Relaxed structures: CdGeAs2

Biaxial strain was applied to CdGeAs2 in the (100) plane. Positive strain is tensile. The atoms and the rest of the lattice relaxed, so that the only stress is the imposed one.

CdGeAs2 (I-42d), -1.2% biaxial strain in the (100) plane, relaxed in r2SCAN (VASP):
{"group": "I2_12_12_1", "cell": {"a": 5.912, "b": 6.058, "c": 11.17}, "sites": [["As", "4a", 0.2225, 0.5, 0.25], ["As", "4b", 0.25, 0.0304, 0], ["Cd", "4c", 0, 0.25, 0.6238], ["Ge", "4c", 0, 0.25, 0.1256]]}

CdGeAs2 (I-42d), -1.2% biaxial strain in the (100) plane, relaxed in PBEsol (VASP):
{"group": "I2_12_12_1", "cell": {"a": 5.88, "b": 6.028, "c": 11.187}, "sites": [["As", "4a", 0.226, 0.5, 0.25], ["As", "4b", 0.25, 0.0272, 0], ["Cd", "4c", 0, 0.25, 0.6238], ["Ge", "4c", 0, 0.25, 0.1257]]}

CdGeAs2 (I-42d), -2.4% biaxial strain in the (100) plane, relaxed in r2SCAN (VASP):
{"group": "I2_12_12_1", "cell": {"a": 5.841, "b": 6.132, "c": 11.035}, "sites": [["As", "4a", 0.224, 0.5, 0.25], ["As", "4b", 0.25, 0.0321, 0], ["Cd", "4c", 0, 0.25, 0.6224], ["Ge", "4c", 0, 0.25, 0.1264]]}

CdGeAs2 (I-42d), -2.4% biaxial strain in the (100) plane, relaxed in PBEsol (VASP):
{"group": "I2_12_12_1", "cell": {"a": 5.808, "b": 6.105, "c": 11.052}, "sites": [["As", "4a", 0.2277, 0.5, 0.25], ["As", "4b", 0.25, 0.0291, 0], ["Cd", "4c", 0, 0.25, 0.6222], ["Ge", "4c", 0, 0.25, 0.1265]]}

CdGeAs2 (I-42d), -3.6% biaxial strain in the (100) plane, relaxed in r2SCAN (VASP):
{"group": "I2_12_12_1", "cell": {"a": 5.769, "b": 6.206, "c": 10.899}, "sites": [["As", "4a", 0.2257, 0.5, 0.25], ["As", "4b", 0.25, 0.0337, 0], ["Cd", "4c", 0, 0.25, 0.6209], ["Ge", "4c", 0, 0.25, 0.1272]]}

CdGeAs2 (I-42d), -3.6% biaxial strain in the (100) plane, relaxed in PBEsol (VASP):
{"group": "I2_12_12_1", "cell": {"a": 5.737, "b": 6.182, "c": 10.916}, "sites": [["As", "4a", 0.2296, 0.5, 0.25], ["As", "4b", 0.25, 0.031, 0], ["Cd", "4c", 0, 0.25, 0.6205], ["Ge", "4c", 0, 0.25, 0.1275]]}

CdGeAs2 (I-42d), -3.6% biaxial strain in the (100) plane, other dimensions held, relaxed in r2SCAN (VASP):
{"group": "I2_12_12_1", "cell": {"a": 5.769, "b": 5.984, "c": 10.899}, "sites": [["As", "4a", 0.2244, 0.5, 0.25], ["As", "4b", 0.25, 0.0308, 0], ["Cd", "4c", 0, 0.25, 0.6227], ["Ge", "4c", 0, 0.25, 0.1263]]}

CdGeAs2 (I-42d), -3.6% biaxial strain in the (100) plane, other dimensions held, relaxed in PBEsol (VASP):
{"group": "I2_12_12_1", "cell": {"a": 5.737, "b": 5.951, "c": 10.916}, "sites": [["As", "4a", 0.2278, 0.5, 0.25], ["As", "4b", 0.25, 0.0279, 0], ["Cd", "4c", 0, 0.25, 0.6226], ["Ge", "4c", 0, 0.25, 0.1264]]}
